Relaxed structures from a DFT study of As on Ca's site in CaF2 (Fm-3m)

They can include metastable forms and reference structures, such as a clean host or a free molecule. Learned potentials proposed many of the starting structures, and made any amorphous part.

A periodic cell (AsCa19F40, charge +3), relaxed in r2SCAN:
60
Lattice="-2.7192 5.4383 8.1575 8.1575 5.4383 2.7192 -8.1575 5.4383 -2.7192" pbc="T T T"
F -7.239 6.128 -1.832
F -4.261 4.06 -1.274
F -4.359 6.801 -1.338
Ca 0.001 5.488 0.002
Ca -2.897 7.974 -0.027
As 0 10.394 0.001
Ca -2.751 2.83 0.146
Ca -5.365 5.44 0.156
F 0.948 9.157 0.884
F -6.797 6.862 1.162
F -1.181 10.095 1.25
F 1.41 3.904 1.346
F -1.335 7.036 1.309
F -3.93 9.484 1.337
F -1.353 4.326 1.447
F 1.497 6.701 1.396
F -4.072 4.118 1.505
F -4.087 6.768 1.483
Ca 2.812 5.367 2.718
Ca -5.437 8.223 2.721
Ca -2.79 11.003 2.733
Ca -0.08 2.877 2.8
Ca 0.036 8.007 2.797
Ca -2.731 5.475 2.871
F -1.354 9.526 3.882
F 1.358 9.504 3.901
F -1.342 6.797 4.042
F 4.022 6.811 4.043
F 1.417 4.146 4.1
F 1.406 6.799 4.087
F -6.946 9.485 4.103
F -4.134 9.584 4.061
F -4.123 12.237 4.071
F -1.373 12.235 4.117
F -9.699 10.097 4.189
F -1.363 4.086 4.275
F -4.078 6.863 4.277
F 6.661 7.113 4.266
Ca 0.017 10.91 5.288
Ca 0.071 5.566 5.427
Ca 2.72 8.14 5.439
Ca -2.634 8.312 5.359
Ca -5.531 10.807 5.441
Ca -2.754 13.446 5.363
F -1.22 7.115 6.617
F 1.357 9.557 6.653
F -1.363 9.767 6.713
F 1.37 12.206 6.676
F 1.419 6.812 6.835
F -4.125 9.344 6.81
F -4.213 12.14 6.764
F -1.383 12.476 6.851
F 4.083 9.505 6.975
F -3.638 6.133 7.277
F -3.671 14.6 7.268
Ca 0.037 8.268 8.011
Ca 2.65 10.878 8.003
Ca 0.18 13.413 8.186
F 1.543 9.499 9.433
F 1.641 12.239 9.496

A periodic cell (AsCa19F40, charge +1), relaxed in r2SCAN:
60
Lattice="-2.7192 5.4383 8.1575 8.1575 5.4383 2.7192 -8.1575 5.4383 -2.7192" pbc="T T T"
F -6.859 6.733 -1.424
F -4.131 4.068 -1.342
F -4.11 6.801 -1.348
Ca -2.721 2.728 0.016
Ca -5.427 5.447 0.02
Ca 0.001 5.443 0
Ca -2.742 8.13 0.005
As 0.002 10.82 0.001
F 1.384 4.068 1.35
F -6.794 6.803 1.332
F -1.26 9.609 1.26
F 1.255 9.607 1.258
F -4.071 4.084 1.386
F -1.349 4.074 1.384
F -4.076 6.791 1.374
F -1.359 6.828 1.375
F 1.377 6.827 1.361
F -4.028 9.508 1.362
Ca 0.011 2.728 2.723
Ca -2.716 5.436 2.748
Ca 2.747 5.433 2.717
Ca 0.002 8.129 2.742
Ca -5.437 8.16 2.72
Ca -2.739 10.885 2.732
F 6.853 6.739 4.029
F -1.373 9.506 4.029
F 1.361 9.51 4.027
F -1.344 4.068 4.13
F 1.385 4.084 4.072
F -4.08 6.803 4.107
F -1.348 6.799 4.107
F 1.374 6.795 4.076
F 4.102 6.801 4.082
F -6.847 9.508 4.078
F -4.102 9.522 4.087
F -4.091 12.233 4.083
F -1.369 12.238 4.051
F -9.616 9.609 4.182
Ca 0.022 5.447 5.427
Ca -2.728 8.167 5.436
Ca 2.72 8.161 5.439
Ca -5.464 10.871 5.443
Ca -0.001 10.874 5.411
Ca -2.72 13.568 5.418
F -1.413 6.739 6.849
F 1.339 6.8 6.796
F -4.101 9.506 6.809
F -1.368 9.513 6.775
F 1.354 9.522 6.773
F 1.358 12.229 6.785
F -4.095 12.265 6.798
F -1.358 12.267 6.784
F -4.017 6.735 6.862
F 4.079 9.509 6.851
Ca 0.004 8.166 8.142
Ca 2.711 10.885 8.14
Ca 0.025 13.568 8.154
F 1.413 9.507 9.501
F 1.392 12.239 9.507
F 4.184 9.607 9.62

A periodic cell (AsCa19F40, charge -1), relaxed in r2SCAN:
60
Lattice="-2.7192 5.4383 8.1575 8.1575 5.4383 2.7192 -8.1575 5.4383 -2.7192" pbc="T T T"
F -6.638 6.928 -1.231
Ca -5.462 5.438 -0.013
Ca -2.741 2.754 0.056
Ca -2.74 8.123 0.056
F -1.363 4.123 1.346
F 1.348 4.111 1.348
F -1.364 6.753 1.346
F 1.347 6.765 1.349
F -4.154 9.518 1.349
F -4.096 4.09 1.38
F 4.077 4.095 1.378
F -6.814 6.79 1.417
F -4.096 6.786 1.38
F 4.076 6.781 1.377
F -1.514 9.38 1.477
F 1.52 9.387 1.488
Ca 0.001 2.672 2.67
Ca -2.714 5.438 2.749
Ca 2.694 5.438 2.709
Ca -5.463 8.165 2.709
Ca 0.001 8.204 2.67
Ca -2.702 10.876 2.672
F -1.344 4.046 4.042
F -1.344 6.829 4.042
F 1.335 4.075 4.063
F -4.106 6.823 4.056
F 1.335 6.802 4.063
F 4.004 6.797 4.068
F -9.388 9.4 4.063
F -6.779 9.525 4.068
F -4.07 9.518 4.057
F -1.352 9.54 4.115
F 1.344 9.524 4.137
F -4.07 12.234 4.057
F -1.351 12.212 4.116
F 6.643 6.935 4.195
Ca 0.018 5.439 5.376
Ca 2.695 8.15 5.429
Ca -2.709 8.192 5.386
Ca -5.414 10.876 5.429
Ca -2.708 13.559 5.386
Ca -0.006 10.876 5.465
F 1.38 6.789 6.788
F -4.196 6.928 6.787
F -1.228 6.915 6.78
F -6.729 9.53 6.792
F -4.047 9.528 6.776
F -1.348 9.519 6.81
F 1.365 9.518 6.825
F 4.052 9.491 6.777
F -6.729 12.223 6.791
F -4.047 12.225 6.776
F -1.348 12.234 6.809
F 1.366 12.234 6.825
As -2.714 5.437 7.049
Ca -2.718 10.876 8.145
Ca 2.71 10.876 8.126
Ca 0.031 8.171 8.217
Ca 0.031 13.581 8.218
F 3.964 9.387 9.507

A periodic cell (AsCa19F40, charge -3), relaxed in r2SCAN:
60
Lattice="-2.7192 5.4383 8.1575 8.1575 5.4383 2.7192 -8.1575 5.4383 -2.7192" pbc="T T T"
F -4.018 6.725 -1.314
F -6.614 6.993 -1.161
Ca -5.473 5.446 -0.007
Ca -2.719 8.191 -0.045
Ca -2.736 2.706 0.066
Ca 0.006 5.441 0.077
F -4.132 4.074 1.305
F -4.106 6.832 1.344
F -1.394 6.792 1.29
F -1.402 4.112 1.361
F 1.325 6.788 1.413
F 4.03 6.774 1.439
F -4.163 9.539 1.406
F 1.274 4.121 1.466
F 3.897 4.131 1.469
F -6.817 6.788 1.474
F -1.558 9.366 1.524
F 1.519 9.386 1.511
Ca -0.017 2.681 2.746
Ca -2.741 5.457 2.672
Ca -0.019 8.231 2.722
Ca -2.697 10.878 2.733
Ca 2.648 5.447 2.782
Ca -5.447 8.164 2.764
F -1.393 6.793 3.858
F -1.362 4.078 4.016
F -4.094 6.812 4.036
F -9.272 9.339 3.988
F 1.337 6.813 4.079
F 3.996 6.799 4.127
F -4.016 9.485 4.117
F -4.014 12.218 4.07
F 1.307 4.085 4.166
F -6.706 9.479 4.151
F -1.361 9.579 4.151
F 1.347 9.553 4.155
F -1.348 12.248 4.195
F 6.647 6.93 4.252
Ca -0.089 5.532 5.444
Ca -2.609 8.069 5.468
Ca 2.642 8.134 5.513
Ca -5.328 10.855 5.501
Ca -0.029 10.857 5.539
Ca -2.787 13.68 5.451
F -0.424 7.705 5.958
F 4.093 9.543 6.573
F -4.286 6.959 6.715
F -6.709 9.509 6.817
F -4.015 9.468 6.843
F -3.943 12.104 6.845
F 1.509 6.65 6.89
F 1.365 9.557 6.852
F 1.391 12.211 6.878
F -1.327 12.254 6.88
As -2.696 5.435 7.001
F -1.384 9.632 6.973
Ca 0.048 8.129 8.162
Ca 2.808 10.788 8.174
Ca 0.043 13.583 8.232
F 3.181 8.625 8.668

A periodic cell (AsCa19F40, charge -2, atomic moments summing to 0.5 μB), relaxed in r2SCAN:
60
Lattice="-2.7192 5.4383 8.1575 8.1575 5.4383 2.7192 -8.1575 5.4383 -2.7192" pbc="T T T"
F -4.034 6.745 -1.329
F -6.664 6.946 -1.217
Ca -5.478 5.444 -0.008
Ca -2.747 8.159 -0.009
Ca -2.74 2.715 0.058
Ca 0.001 5.437 0.076
F -4.124 4.071 1.319
F -1.385 6.791 1.308
F -1.396 4.099 1.383
F 1.285 4.105 1.441
F 3.901 4.135 1.44
F -6.811 6.799 1.446
F -4.11 6.811 1.372
F 1.337 6.792 1.399
F 4.049 6.787 1.413
F -4.151 9.526 1.39
F -1.524 9.386 1.48
F 1.461 9.432 1.451
Ca -0.019 2.69 2.743
Ca -2.74 5.45 2.676
Ca -0.02 8.216 2.711
Ca -2.699 10.877 2.707
Ca 2.658 5.45 2.77
Ca -5.439 8.156 2.764
F -1.404 6.774 3.915
F -9.339 9.439 4.035
F -1.373 4.088 4.09
F 1.329 4.085 4.138
F -4.084 6.799 4.104
F 1.346 6.825 4.078
F 4.019 6.795 4.107
F -6.743 9.485 4.123
F -4.027 9.496 4.103
F 1.345 9.546 4.135
F -1.355 9.562 4.126
F -4.011 12.227 4.064
F -1.347 12.23 4.148
F 6.695 6.893 4.187
Ca 0.012 5.515 5.435
Ca -2.76 13.589 5.441
Ca -2.627 8.149 5.455
Ca 2.682 8.148 5.482
Ca -5.349 10.835 5.488
Ca -0.021 10.874 5.502
F -0.518 7.614 6.051
F 4.101 9.56 6.64
F -4.223 6.863 6.765
F -4.034 9.428 6.846
F -6.74 9.515 6.81
F 1.362 9.53 6.831
F -3.967 12.065 6.825
F 1.54 6.685 6.874
F -1.387 9.671 6.923
F 1.373 12.211 6.854
F -1.335 12.297 6.85
As -2.688 5.445 7.192
Ca 0.028 8.145 8.176
Ca 2.708 10.811 8.169
Ca 0.031 13.587 8.224
F 3.316 8.751 8.808

A periodic cell (AsCa19F40, atomic moments summing to 0.6 μB), relaxed in r2SCAN:
60
Lattice="-2.7192 5.4383 8.1575 8.1575 5.4383 2.7192 -8.1575 5.4383 -2.7192" pbc="T T T"
F -4.133 4.063 -1.351
F -6.622 6.997 -1.178
Ca -2.711 2.693 0.003
Ca 0 5.438 0
Ca -5.432 5.48 0.022
Ca -2.741 8.129 -0.007
F -4.066 4.07 1.317
F -1.356 6.713 1.33
F 1.211 9.687 1.317
F -1.367 3.986 1.373
F 4.028 4.098 1.363
F 1.329 4.173 1.373
F -6.806 6.796 1.436
F -4.084 6.795 1.39
F 1.379 6.891 1.359
F -4.141 9.522 1.354
F -1.539 9.324 1.527
Ca -2.716 5.416 2.71
Ca 2.721 5.449 2.712
Ca -5.448 8.157 2.733
Ca -0.026 8.152 2.727
Ca -2.734 10.833 2.733
Ca 0.033 2.737 2.754
F 6.939 6.635 4.035
F -1.373 6.79 4.011
F 1.367 9.516 4.041
F -1.37 12.232 4.034
F -1.352 4.078 4.122
F 1.359 4.093 4.092
F -4.088 6.796 4.111
F 1.373 6.805 4.069
F 4.134 6.794 4.076
F -6.866 9.515 4.078
F -4.099 9.505 4.085
F -1.349 9.523 4.138
F -9.679 9.694 4.127
F -4.08 12.217 4.06
Ca 0.01 5.478 5.417
Ca -2.694 8.161 5.423
Ca 2.727 8.155 5.418
Ca -5.444 10.862 5.438
Ca -0.009 10.893 5.444
Ca -2.755 13.575 5.396
F -1.18 6.991 6.622
F 4.082 9.514 6.72
F -3.922 6.618 6.835
F 1.419 6.79 6.797
F -4.102 9.419 6.797
F 1.36 9.516 6.764
F -1.369 9.599 6.823
F -4.049 12.139 6.777
F -6.745 12.209 6.79
F 1.345 12.243 6.836
F -1.354 12.332 6.78
Ca 2.712 10.832 8.13
Ca 0.017 8.181 8.164
Ca -0.009 13.612 8.159
As -2.714 16.308 8.154
F 3.904 9.317 9.337
F 1.417 12.245 9.506

A periodic cell (AsCa19F40, charge +2, atomic moments summing to 0.9 μB), relaxed in r2SCAN:
60
Lattice="-2.7192 5.4383 8.1575 8.1575 5.4383 2.7192 -8.1575 5.4383 -2.7192" pbc="T T T"
F -7.06 6.358 -1.636
F -4.203 4.062 -1.31
F -4.246 6.801 -1.345
Ca 0.001 5.455 0
Ca -2.818 8.041 -0.009
As -0.003 10.587 0.002
Ca -2.739 2.762 0.106
Ca -5.404 5.437 0.077
F 1.06 9.336 1.027
F -6.793 6.838 1.233
F 1.403 3.93 1.35
F -1.347 6.946 1.335
F -1.236 9.89 1.264
F -4.077 4.094 1.44
F -1.347 4.222 1.407
F 1.442 6.729 1.377
F -4.087 6.768 1.427
F -3.98 9.483 1.353
Ca 2.775 5.389 2.719
Ca -5.438 8.186 2.72
Ca -2.771 10.959 2.747
Ca -0.06 2.789 2.759
Ca -2.724 5.455 2.795
Ca 0.016 8.065 2.768
F -1.357 6.788 4.043
F -1.36 9.512 3.961
F 1.358 9.515 3.956
F 1.397 4.112 4.082
F 1.387 6.808 4.071
F 4.034 6.79 4.062
F -6.901 9.483 4.087
F -4.116 9.55 4.078
F -4.103 12.246 4.086
F -1.361 12.227 4.114
F -1.357 4.073 4.198
F -4.082 6.838 4.204
F 6.703 6.974 4.199
F -9.652 9.912 4.176
Ca 0.053 5.526 5.411
Ca 2.721 8.146 5.438
Ca -2.657 8.229 5.401
Ca -5.492 10.829 5.441
Ca 0.007 10.894 5.363
Ca -2.736 13.504 5.39
F -1.251 6.989 6.67
F 1.362 9.534 6.716
F 1.37 12.206 6.733
F 1.412 6.79 6.816
F -4.121 9.372 6.808
F -1.369 9.667 6.753
F -4.157 12.169 6.782
F -1.37 12.391 6.823
F 4.084 9.514 6.919
F -3.801 6.37 7.064
F -3.789 14.784 7.121
Ca 0.027 8.203 8.051
Ca 2.691 10.874 8.082
Ca 0.103 13.477 8.171
F 1.486 9.501 9.47
F 1.531 12.238 9.504

A periodic cell (AsCa19F40, charge -5), relaxed in r2SCAN:
60
Lattice="-2.7192 5.4383 8.1575 8.1575 5.4383 2.7192 -8.1575 5.4383 -2.7192" pbc="T T T"
F -3.967 4.122 -1.283
F -3.968 6.738 -1.295
F -6.582 7.002 -1.104
Ca -2.618 2.565 -0.086
Ca -2.638 8.297 -0.078
Ca -5.435 5.436 0.008
Ca 0.029 5.44 0.135
F -4.119 4.006 1.278
F -1.427 4.074 1.267
F -1.42 6.803 1.272
F -4.114 6.867 1.274
F -4.149 9.54 1.436
F 3.85 4.098 1.513
F 3.882 6.738 1.503
F -6.804 6.756 1.492
F 1.225 4.12 1.565
F 1.249 6.766 1.554
F 1.573 9.318 1.601
F -1.549 9.34 1.653
Ca -2.738 5.434 2.563
Ca -0.011 2.666 2.833
Ca 2.619 5.433 2.845
Ca -5.472 8.182 2.837
Ca -0.01 8.211 2.821
Ca -2.692 10.878 2.786
F -8.702 8.726 3.33
F -4.04 6.749 3.827
F -1.402 4.126 3.863
F -1.402 6.752 3.857
F -3.983 9.52 4.096
F -3.99 12.235 4.1
F 1.331 4.077 4.203
F 1.333 6.796 4.191
F 4.009 6.77 4.151
F -6.621 9.603 4.228
F -1.358 9.553 4.248
F 1.353 9.553 4.207
F -1.359 12.205 4.261
F 6.608 6.979 4.383
Ca -0.193 5.443 5.515
Ca -2.737 7.975 5.482
Ca -5.266 10.869 5.549
Ca -2.741 13.786 5.494
Ca 2.685 8.13 5.551
Ca -0.053 10.871 5.618
F -5.041 7.709 5.837
F -0.518 7.617 6.012
F 4.116 9.56 6.552
F 1.37 12.196 6.844
F 1.533 6.703 6.943
F -3.879 9.565 6.869
F 1.374 9.551 6.851
F -3.886 12.185 6.87
As -2.898 5.484 7.025
F -1.304 9.605 7.093
F -1.303 12.142 7.087
Ca 0.073 8.097 8.173
Ca 2.847 10.883 8.153
Ca 0.086 13.636 8.182
F 3.133 8.633 8.586

A periodic cell (AsCa19F40, atomic moments summing to 0.6 μB), relaxed in r2SCAN:
60
Lattice="-2.7192 5.4383 8.1575 8.1575 5.4383 2.7192 -8.1575 5.4383 -2.7192" pbc="T T T"
F -6.695 6.885 -1.301
Ca -5.47 5.439 -0.022
Ca -2.739 2.761 0.053
Ca -2.738 8.114 0.053
F 1.367 4.105 1.34
F 1.366 6.772 1.341
F -4.129 9.51 1.34
F -4.09 4.09 1.391
F -1.356 4.115 1.365
F -6.811 6.795 1.385
F -4.09 6.786 1.391
F -1.356 6.761 1.365
F -1.455 9.422 1.403
F 1.463 9.43 1.418
Ca -2.699 10.876 2.643
Ca 0.004 2.679 2.668
Ca -2.713 5.438 2.742
Ca 2.718 5.438 2.701
Ca -5.456 8.156 2.706
Ca 0.004 8.197 2.668
F -4.088 9.525 4.048
F -4.088 12.227 4.048
F -1.359 4.065 4.105
F 1.352 4.074 4.051
F -4.087 6.806 4.113
F -1.359 6.81 4.105
F 1.352 6.802 4.05
F 4.028 6.804 4.06
F 6.701 6.893 4.122
F -9.488 9.49 4.107
F -6.816 9.517 4.063
F -1.358 9.539 4.075
F 1.347 9.52 4.104
F -1.358 12.213 4.075
Ca 0.064 5.439 5.364
Ca -2.714 8.241 5.373
Ca 2.701 8.158 5.425
Ca -5.439 10.876 5.428
Ca -0.003 10.876 5.433
Ca -2.714 13.511 5.373
F -4.102 6.835 6.83
F -1.33 6.825 6.825
F 1.343 6.797 6.783
F -6.754 9.526 6.796
F -4.064 9.511 6.781
F -1.35 9.503 6.789
F 1.358 9.518 6.801
F 4.071 9.507 6.833
F -6.754 12.227 6.796
F -4.064 12.242 6.781
F 1.358 12.234 6.801
F -1.35 12.25 6.789
As -2.716 5.438 7.378
Ca -2.714 10.876 8.15
Ca 2.665 10.876 8.109
Ca 0.028 8.172 8.206
Ca 0.027 13.581 8.206
F 1.393 9.521 9.518
F 4.057 9.479 9.549
F 1.392 12.231 9.517

A periodic cell (AsCa19F40, atomic moments summing to 0.6 μB), relaxed in r2SCAN:
60
Lattice="-2.7192 5.4383 8.1575 8.1575 5.4383 2.7192 -8.1575 5.4383 -2.7192" pbc="T T T"
F -6.828 6.745 -1.373
F -4.1 6.793 -1.348
Ca -2.736 2.733 -0.011
Ca -5.435 5.41 0.025
Ca -0.007 5.43 0.015
Ca -2.736 8.14 0.01
As -0.047 10.857 0.037
F -1.335 9.544 1.32
F -1.364 4.037 1.382
F 1.363 4.027 1.372
F -4.084 4.072 1.386
F 4.096 4.068 1.379
F 1.317 6.701 1.376
F -6.808 6.791 1.36
F -4.083 6.79 1.353
F -1.381 6.798 1.386
F 3.994 6.778 1.394
F -4.071 9.503 1.382
F 1.577 9.271 1.607
Ca 0.007 2.707 2.732
Ca -2.718 5.422 2.735
Ca 2.714 5.415 2.738
Ca -5.45 8.144 2.729
Ca -2.732 10.867 2.729
Ca 0.019 8.126 2.756
F 6.865 6.711 4.023
F -4.068 6.781 4.011
F -1.353 4.064 4.11
F 1.351 4.069 4.093
F -1.352 6.784 4.112
F 1.379 6.78 4.107
F 4.11 6.798 4.102
F -6.824 9.508 4.087
F -4.097 9.517 4.085
F -1.375 9.515 4.055
F -9.569 9.554 4.146
F -4.075 12.232 4.093
F -1.372 12.232 4.064
F 1.337 9.516 4.174
Ca -2.733 8.162 5.436
Ca -0.012 5.433 5.467
Ca 2.716 8.162 5.465
Ca -5.443 10.887 5.451
Ca -0.007 10.866 5.454
Ca -2.719 13.6 5.455
F -4.319 7.033 6.575
F -1.393 6.777 6.839
F 1.349 6.794 6.805
F -6.731 9.525 6.793
F -1.355 9.51 6.8
F 1.349 9.511 6.839
F 4.075 9.508 6.843
F -4.05 9.6 6.811
F -1.365 12.243 6.799
F 1.352 12.23 6.804
F -4.084 12.285 6.811
Ca -0.004 8.143 8.169
Ca 2.696 10.89 8.158
Ca -0.004 13.577 8.19
F 4.119 9.574 9.59

A periodic cell (AsCa19F40, charge -2, atomic moments summing to 0.6 μB), relaxed in r2SCAN:
60
Lattice="-2.7192 5.4383 8.1575 8.1575 5.4383 2.7192 -8.1575 5.4383 -2.7192" pbc="T T T"
F -6.609 6.928 -1.203
Ca -2.699 2.661 -0.064
Ca -5.417 5.426 -0.032
Ca -2.692 8.165 -0.003
F -4.041 4.05 1.311
F -1.308 3.989 1.31
F -1.334 6.645 1.272
F -4.054 6.791 1.281
F 1.398 4.108 1.386
F -6.743 6.77 1.437
F 1.34 6.758 1.387
F 3.938 6.782 1.371
F -4.171 9.514 1.36
F 1.522 9.366 1.533
F -1.707 9.019 1.832
Ca -2.66 5.394 2.635
Ca 0.104 2.716 2.743
Ca 2.751 5.424 2.728
As 7.143 5.469 2.669
Ca -5.378 8.128 2.747
Ca -2.689 10.828 2.698
Ca 0.076 8.132 2.757
F -4.005 6.688 3.895
F -9.332 9.364 3.912
F -1.313 4.08 3.996
F -1.308 6.761 4.004
F 1.374 4.067 4.117
F 1.414 6.775 4.112
F 4.104 6.807 4.106
F -6.69 9.527 4.09
F -3.998 9.494 4.06
F -3.993 12.199 4.068
F -1.276 12.217 4.108
F 1.418 9.508 4.162
F -1.261 9.559 4.206
F 6.846 6.874 4.254
Ca -2.631 8.157 5.399
Ca -5.341 10.855 5.448
Ca -2.608 13.571 5.398
Ca 0.02 5.427 5.469
Ca 2.776 8.145 5.453
Ca 0.064 10.874 5.493
F -4.56 7.392 6.152
F -1.175 6.937 6.628
F 4.142 9.473 6.737
F 1.474 6.782 6.808
F -6.702 9.524 6.784
F 1.423 9.502 6.827
F -3.949 9.647 6.804
F -6.688 12.203 6.768
F -1.304 12.194 6.824
F 1.39 12.249 6.828
F -3.998 12.279 6.771
F -1.278 9.531 6.855
Ca 0.021 8.097 8.162
Ca -2.652 10.865 8.161
Ca 2.722 10.902 8.173
Ca 0.003 13.641 8.171
F 4.114 9.407 9.309
F 1.363 9.476 9.499

A periodic cell (AsCa19F40, charge -3), relaxed in r2SCAN:
60
Lattice="-2.7192 5.4383 8.1575 8.1575 5.4383 2.7192 -8.1575 5.4383 -2.7192" pbc="T T T"
F -3.983 6.798 -1.295
F -6.585 6.989 -1.109
Ca -2.737 2.704 0.025
Ca -0.011 5.415 0.048
Ca -5.448 5.456 0.019
Ca -2.715 8.262 0.027
F -4.107 4.096 1.312
F -1.387 6.773 1.302
F -1.408 4.109 1.357
F 1.289 4.137 1.448
F 1.31 6.793 1.422
F -4.106 6.855 1.379
F 4.011 6.852 1.385
F -4.184 9.572 1.417
F 3.912 4.15 1.453
F -6.816 6.793 1.485
F 1.492 9.41 1.555
F -1.595 9.302 1.688
Ca -0.004 2.692 2.728
Ca -2.744 5.487 2.713
Ca 2.669 5.485 2.768
Ca -5.471 8.196 2.76
Ca -0.005 8.21 2.761
Ca -2.724 10.863 2.795
F -1.37 6.808 3.938
F -1.357 4.077 3.987
F -9.302 9.332 3.959
F 1.315 4.083 4.119
F 1.317 6.814 4.137
F 3.988 6.82 4.12
F -4.162 6.895 4.06
F -4.047 9.523 4.127
F -6.727 9.554 4.118
F -4.005 12.271 4.089
F 1.35 9.548 4.19
F -1.33 12.241 4.203
F 6.598 6.938 4.336
F -1.348 9.532 4.254
Ca -0.076 5.422 5.451
Ca -2.684 8.033 5.537
Ca 2.692 8.163 5.497
Ca -5.36 10.9 5.49
Ca -2.712 13.701 5.456
Ca -0.016 10.884 5.559
F -2.937 5.53 5.744
F -0.837 7.201 6.434
F 4.061 9.563 6.591
F -4.089 9.445 6.796
F -6.747 9.558 6.803
F -3.949 12.091 6.814
F 1.527 6.769 6.878
F 1.353 9.531 6.874
F -1.369 9.592 6.927
F -1.341 12.224 6.899
F 1.357 12.259 6.878
As -3.503 6.054 7.668
Ca 0.018 8.158 8.232
Ca 2.784 10.856 8.218
Ca -0.022 13.645 8.214
F 3.465 8.866 8.915

A periodic cell (AsCa19F40, charge -3), relaxed in r2SCAN:
60
Lattice="-2.7192 5.4383 8.1575 8.1575 5.4383 2.7192 -8.1575 5.4383 -2.7192" pbc="T T T"
F -6.612 6.922 -1.22
Ca -2.694 2.651 -0.136
Ca -5.417 5.452 -0.008
Ca -2.66 8.259 0.038
F -1.336 6.652 1.233
F -4.042 4.049 1.281
F -1.31 4.023 1.309
F -4.069 6.807 1.325
F 1.37 4.112 1.434
F 4.023 4.089 1.372
F -6.746 6.786 1.448
F 1.296 6.786 1.419
F 3.843 6.802 1.408
F -4.247 9.529 1.37
F 1.494 9.386 1.566
F -1.989 8.79 2.122
Ca -2.648 5.393 2.611
As 7.032 5.51 2.578
Ca -2.673 10.826 2.627
Ca 0.084 2.698 2.734
Ca 2.701 5.437 2.764
Ca -5.361 8.134 2.826
Ca 0.013 8.162 2.788
F -9.362 9.388 3.927
F -1.299 4.056 4.002
F -3.972 6.629 3.959
F -1.319 6.708 4.013
F 1.343 4.056 4.149
F 1.378 6.8 4.139
F 4.069 6.817 4.1
F -3.966 9.542 4.053
F -6.718 9.559 4.095
F -3.984 12.19 4.059
F -1.279 12.177 4.097
F 6.762 6.964 4.228
F 1.414 9.526 4.178
F -1.258 9.492 4.333
Ca -2.743 8.076 5.446
Ca -2.631 13.578 5.391
Ca 0.006 5.435 5.483
Ca 2.785 8.155 5.463
Ca -5.315 10.824 5.473
Ca 0.051 10.862 5.516
F -5.056 7.827 5.748
F -1.096 7.019 6.597
F 4.205 9.445 6.658
F 1.507 6.781 6.841
F -6.748 9.605 6.808
F -3.979 12.246 6.772
F -1.312 12.229 6.832
F -6.655 12.25 6.806
F 1.323 12.252 6.803
F 1.475 9.524 6.854
F -3.888 9.598 6.851
F -1.228 9.574 6.942
Ca 0.058 8.118 8.185
Ca -2.635 10.877 8.177
Ca 2.69 11.021 8.241
Ca 0 13.682 8.19
F 3.966 9.36 9.187

A periodic cell (AsCa19F40, charge -4, atomic moments summing to 0.5 μB), relaxed in r2SCAN:
60
Lattice="-2.7192 5.4383 8.1575 8.1575 5.4383 2.7192 -8.1575 5.4383 -2.7192" pbc="T T T"
F -3.948 6.946 -1.253
Ca -5.513 5.375 -0.179
Ca -2.61 2.574 0.133
Ca -2.695 8.316 0.055
F -1.482 6.717 1.107
F -4.088 4.12 1.237
F -1.216 4.134 1.223
F -4.27 9.568 1.231
As -0.29 11.218 1.219
F -4.165 6.775 1.286
F -6.789 6.882 1.308
F 1.493 3.623 1.554
F 0.967 6.439 1.594
F 1.962 8.754 1.924
F -2.204 8.772 2.234
Ca -2.71 5.448 2.569
Ca -5.389 8.19 2.619
Ca 2.585 5.414 2.653
Ca -0.18 2.765 2.832
Ca -0.046 8.265 2.774
Ca -2.723 10.943 2.789
F -4.069 6.788 3.939
F -9.417 9.389 3.877
F 3.958 6.678 3.957
F -1.368 6.792 3.955
F -6.654 9.553 3.966
F -4.108 9.563 4.033
F -1.409 4.246 4.063
F 1.234 4.152 4.122
F -4.126 12.231 4.115
F 1.31 6.889 4.159
F 1.383 9.64 4.217
F -1.291 9.601 4.372
F -1.303 12.227 4.376
F 5.693 7.856 5.191
Ca -2.767 8.144 5.304
Ca 2.828 8.182 5.352
Ca -2.751 13.698 5.375
Ca -0.031 5.513 5.532
Ca -5.496 10.921 5.466
Ca 0.079 10.92 5.582
F -8.132 10.895 5.653
F -4.3 7.023 6.539
F -1.275 7.071 6.548
F -3.88 9.616 6.644
F 1.487 6.878 6.741
F 4.063 9.605 6.713
F -4.007 12.283 6.697
F -6.424 9.397 6.827
F 1.443 9.495 6.826
F 1.446 12.327 6.768
F -1.246 12.303 7.015
F -1.166 9.645 7.055
Ca -2.735 10.922 8.042
Ca 0.02 7.984 8.139
Ca 0.12 13.855 8.115
Ca 2.71 10.905 8.16
F 3.962 9.461 9.377
F 1.176 12.189 9.422
F 1.321 9.566 9.464

A periodic cell (AsCa19F40, charge -4, atomic moments summing to 0.5 μB), relaxed in r2SCAN:
60
Lattice="-2.7192 5.4383 8.1575 8.1575 5.4383 2.7192 -8.1575 5.4383 -2.7192" pbc="T T T"
F -6.37 7.134 -1.021
Ca -2.853 2.64 -0.055
Ca -2.616 8.358 -0.058
Ca -5.502 5.344 -0.022
As 0.07 10.028 1.006
F -1.474 4.28 1.181
F 3.895 4.017 1.322
F 1.236 4.087 1.318
F -4.131 6.767 1.306
F -4.083 4.109 1.359
F 1.244 6.599 1.394
F -1.444 6.932 1.392
F -6.814 6.75 1.488
F -4.085 9.375 1.474
F 2.37 8.502 2.434
Ca -2.561 10.883 2.472
Ca -2.734 5.466 2.63
Ca 0.066 2.652 2.715
Ca 2.817 5.433 2.726
F 5.393 5.393 2.748
Ca 0.122 8.042 2.84
Ca -5.443 8.114 2.756
F -9.257 9.253 3.73
F -1.322 4.087 3.896
F -4.07 6.769 4.03
F -4.029 9.502 4.05
F -4.005 12.232 4.031
F 1.397 4.035 4.067
F -1.365 6.736 4.063
F -1.381 9.457 4.067
F -6.705 9.567 4.061
F 1.349 6.683 4.175
F 3.918 6.812 4.164
F -1.309 12.181 4.158
F 1.261 9.526 4.336
F 6.468 7.312 4.386
Ca -2.696 8.144 5.431
Ca 2.733 8.198 5.439
Ca -5.337 10.908 5.392
Ca -2.678 13.583 5.363
Ca 0.005 5.401 5.453
Ca -0.015 10.892 5.527
F -4.201 7.047 6.614
F -1.225 6.877 6.669
F 4.14 9.53 6.663
F -6.692 9.63 6.677
F -4.01 9.582 6.713
F -6.589 12.271 6.738
F 1.431 6.818 6.787
F -1.337 9.511 6.802
F -3.988 12.221 6.769
F 1.347 12.269 6.839
F 1.405 9.545 6.896
F -1.355 12.176 6.861
Ca 0.005 8.103 8.141
Ca -2.762 10.893 8.138
Ca 2.707 10.921 8.327
Ca -0.197 13.694 8.283
F 3.921 9.289 9.133
F 1.205 12.262 9.389
